Orthorhombic Cd2ZnTe3 from first principles

The starting structure is that of CdTe (P6_3mc), with 1/3 of the Cd replaced by Zn in one ordered arrangement.

Structure relaxed by PBEsol in the program Quantum ESPRESSO. Also run on that structure: the hybrid HSE06@PBE (GPAW). Relaxed separately: the machine-learned potential MACE-MPA-0.

Computing times, on virtual CPUs of a shared server
Method | k-points | One run
PBEsol (Quantum ESPRESSO) | 6×4×6 | 3.1 min on 16 CPUs
HSE06@PBE (GPAW) | 3×2×3 | not given
MACE-MPA-0 | n/a | under 1 s on 1 CPU
One run is the wall time to compute the 12-atom cell from scratch, at fixed geometry with those k-points, plus any analysis of its bands, orbitals and charges, which differs between methods.

Spin-orbit coupling is left out of the properties listed below, though the crystal holds Te.

The crystal is orthorhombic (Cmc21). Its primitive cell in extended XYZ format, in Å:
12
Lattice="4.4711 0 0 0 0 7.371 2.2355 -11.6762 0" pbc="T T T"
Zn 2.236 -9.098 7.368
Zn 4.471 -2.578 3.682
Cd 4.471 -10.411 3.666
Cd 4.471 -5.193 0.005
Cd 2.236 -6.483 3.69
Cd 2.236 -1.265 7.351
Te 2.236 -9.091 4.729
Te 4.471 -10.265 0.85
Te 4.471 -5.05 4.574
Te 2.236 -6.626 0.888
Te 2.236 -1.411 4.535
Te 4.471 -2.585 1.044

Zn has 4 Te at 2.63 to 2.66 Å; Cd has 4 Te at 2.80 to 2.82 Å.

At 0 K, MACE-MPA-0 finds no imaginary vibration in a supercell of 48 atoms.

Property | Method and value
Band gap (eV) | PBEsol gives 0.77, HSE06@PBE gives 1.64
Formation energy (eV/atom) | PBEsol gives −0.365, MACE-MPA-0 gives −0.488
Volume per atom (Å³) | PBEsol gives 32.07, MACE-MPA-0 gives 34.31
Bulk modulus (GPa) | MACE-MPA-0 gives 38
Harmonic-mean electron mass (m_e) | PBEsol gives 0.066
Harmonic-mean hole mass (m_e) | PBEsol gives 0.18

In PBEsol the gap is direct; the valence edge is mainly Te p; the conduction edge is mainly Cd s, Te s and Zn s.